Relaxed structures: SrAgSi

One point defect at a time was put into SrAgSi: Ag-on-Si antisite; Ag vacancy; C interstitial. The perfect cell has 24 atoms. Its lattice was held, and the atoms relaxed.

SrAgSi (P63/mmc), relaxed in PBEsol:
{"group": "P6_3/mmc", "cell": {"a": 4.306, "c": 9.112}, "sites": [["Ag", "2c", "1/3", "2/3", 0.25], ["Si", "2d", "1/3", "2/3", 0.75], ["Sr", "2a", 0, 0, 0]]}

A neutral Ag-on-Si antisite in SrAgSi (P63/mmc), 24-atom cell, relaxed in r2SCAN:
{"group": "P-6m2", "cell": {"a": 8.682, "c": 9.269}, "sites": [["Ag", "1a", 0, 0, 0], ["Ag", "1b", 0, 0, 0.5], ["Ag", "1f", "2/3", "1/3", 0.5], ["Ag", "3j", 0.0001, 0.5001, 0], ["Ag", "3k", 0.1794, 0.3589, 0.5], ["Si", "1e", "2/3", "1/3", 0], ["Si", "3j", 0.1654, 0.3309, 0], ["Si", "3k", 0.5039, 0.0077, 0.5], ["Sr", "2h", "1/3", "2/3", 0.2416], ["Sr", "6n", 0.3404, 0.1702, 0.2478]]}

A neutral Ag-on-Si antisite in SrAgSi (P63/mmc), 24-atom cell, relaxed in PBEsol:
{"group": "P-6m2", "cell": {"a": 8.613, "c": 9.112}, "sites": [["Ag", "1a", 0, 0, 0], ["Ag", "1b", 0, 0, 0.5], ["Ag", "1f", "2/3", "1/3", 0.5], ["Ag", "3j", 0, 0.5, 0], ["Ag", "3k", 0.1793, 0.3586, 0.5], ["Si", "1e", "2/3", "1/3", 0], ["Si", "3j", 0.1654, 0.3309, 0], ["Si", "3k", 0.504, 0.008, 0.5], ["Sr", "2h", "1/3", "2/3", 0.2414], ["Sr", "6n", 0.3391, 0.1696, 0.2488]]}

A neutral Ag vacancy in SrAgSi (P63/mmc), 24-atom cell, relaxed in r2SCAN:
{"group": "P-6m2", "cell": {"a": 8.682, "c": 9.269}, "sites": [["Ag", "1f", "2/3", "1/3", 0.5], ["Ag", "3j", 0.5016, 0.0033, 0], ["Ag", "3k", 0.1664, 0.3327, 0.5], ["Si", "1b", 0, 0, 0.5], ["Si", "1e", "2/3", "1/3", 0], ["Si", "3j", 0.177, 0.3539, 0], ["Si", "3k", 0.5011, 0.0021, 0.5], ["Sr", "2h", "1/3", "2/3", 0.2567], ["Sr", "6n", 0.3306, 0.1653, 0.2467]]}

A neutral Ag vacancy in SrAgSi (P63/mmc), 24-atom cell, relaxed in PBEsol:
{"group": "P-6m2", "cell": {"a": 8.613, "c": 9.112}, "sites": [["Ag", "1f", "2/3", "1/3", 0.5], ["Ag", "3j", 0.5015, 0.0029, 0], ["Ag", "3k", 0.1665, 0.333, 0.5], ["Si", "1b", 0, 0, 0.5], ["Si", "1e", "2/3", "1/3", 0], ["Si", "3j", 0.1745, 0.349, 0], ["Si", "3k", 0.5011, 0.0021, 0.5], ["Sr", "2h", "1/3", "2/3", 0.2553], ["Sr", "6n", 0.3292, 0.1646, 0.2461]]}

A neutral C interstitial in SrAgSi (P63/mmc), 24-atom cell, relaxed in r2SCAN:
{"group": "P3m1", "cell": {"a": 8.682, "c": 9.269}, "sites": [["Ag", "1a", 0, 0, 0.2968], ["Ag", "1c", "2/3", "1/3", 0.7568], ["Ag", "3d", 0.0011, 0.5006, 0.2463], ["Ag", "3d", 0.1704, 0.3408, 0.7494], ["C", "1a", 0, 0, 0.5405], ["Si", "1a", 0, 0, 0.7297], ["Si", "1c", "2/3", "1/3", 0.2409], ["Si", "3d", 0.1674, 0.3348, 0.2389], ["Si", "3d", 0.5016, 0.0032, 0.7473], ["Sr", "1b", "1/3", "2/3", 0.4918], ["Sr", "1b", "1/3", "2/3", 0.9958], ["Sr", "3d", 0.3333, 0.1666, 0.0034], ["Sr", "3d", 0.3499, 0.175, 0.4972]]}

A neutral C interstitial in SrAgSi (P63/mmc), 24-atom cell, relaxed in PBEsol:
{"group": "P3m1", "cell": {"a": 8.613, "c": 9.112}, "sites": [["Ag", "1a", 0, 0, 0.2946], ["Ag", "1c", "2/3", "1/3", 0.7579], ["Ag", "3d", 0.0012, 0.5006, 0.247], ["Ag", "3d", 0.1693, 0.3386, 0.7499], ["C", "1a", 0, 0, 0.5304], ["Si", "1a", 0, 0, 0.7248], ["Si", "1c", "2/3", "1/3", 0.2405], ["Si", "3d", 0.1666, 0.3332, 0.2396], ["Si", "3d", 0.5013, 0.0025, 0.7495], ["Sr", "1b", "1/3", "2/3", 0.493], ["Sr", "1b", "1/3", "2/3", 0.9966], ["Sr", "3d", 0.3327, 0.1663, 0.0023], ["Sr", "3d", 0.3513, 0.1757, 0.4991]]}
